Relaxed structures: Hf3Zr2N5

Biaxial strain was applied to Hf3Zr2N5 in the (0001) plane. Positive strain is tensile. Indices refer to the conventional cell of the ordered crystal (R-3m). On the cubic axes of the simpler crystal in which Zr and Hf aren't told apart, (0001) is of the type {111}. The atoms and the rest of the lattice relaxed, so that the only stress is the imposed one.

Hf3Zr2N5 (R-3m), -0.5% biaxial strain in the (0001) plane, relaxed in PBE (VASP):
{"group": "R-3m", "cell": {"a": 3.206, "c": 39.754}, "sites": [["Hf", "3a", 0, 0, 0], ["Hf", "6c", 0, 0, 0.2002], ["N", "3b", 0, 0, 0.5], ["N", "6c", 0, 0, 0.1018], ["N", "6c", 0, 0, 0.3014], ["Zr", "6c", 0, 0, 0.4004]]}

Hf3Zr2N5 (R-3m), -1% biaxial strain in the (0001) plane, relaxed in PBE (VASP):
{"group": "R-3m", "cell": {"a": 3.19, "c": 39.926}, "sites": [["Hf", "3a", 0, 0, 0], ["Hf", "6c", 0, 0, 0.2001], ["N", "3b", 0, 0, 0.5], ["N", "6c", 0, 0, 0.1019], ["N", "6c", 0, 0, 0.3015], ["Zr", "6c", 0, 0, 0.4004]]}

Hf3Zr2N5 (R-3m), -1.5% biaxial strain in the (0001) plane, relaxed in PBE (VASP):
{"group": "R-3m", "cell": {"a": 3.174, "c": 40.101}, "sites": [["Hf", "3a", 0, 0, 0], ["Hf", "6c", 0, 0, 0.2001], ["N", "3b", 0, 0, 0.5], ["N", "6c", 0, 0, 0.1019], ["N", "6c", 0, 0, 0.3015], ["Zr", "6c", 0, 0, 0.4003]]}

Hf3Zr2N5 (R-3m), -1.5% biaxial strain in the (0001) plane, other dimensions held, relaxed in PBE (VASP):
{"group": "R-3m", "cell": {"a": 3.174, "c": 39.582}, "sites": [["Hf", "3a", 0, 0, 0], ["Hf", "6c", 0, 0, 0.2001], ["N", "3b", 0, 0, 0.5], ["N", "6c", 0, 0, 0.1018], ["N", "6c", 0, 0, 0.3014], ["Zr", "6c", 0, 0, 0.4003]]}
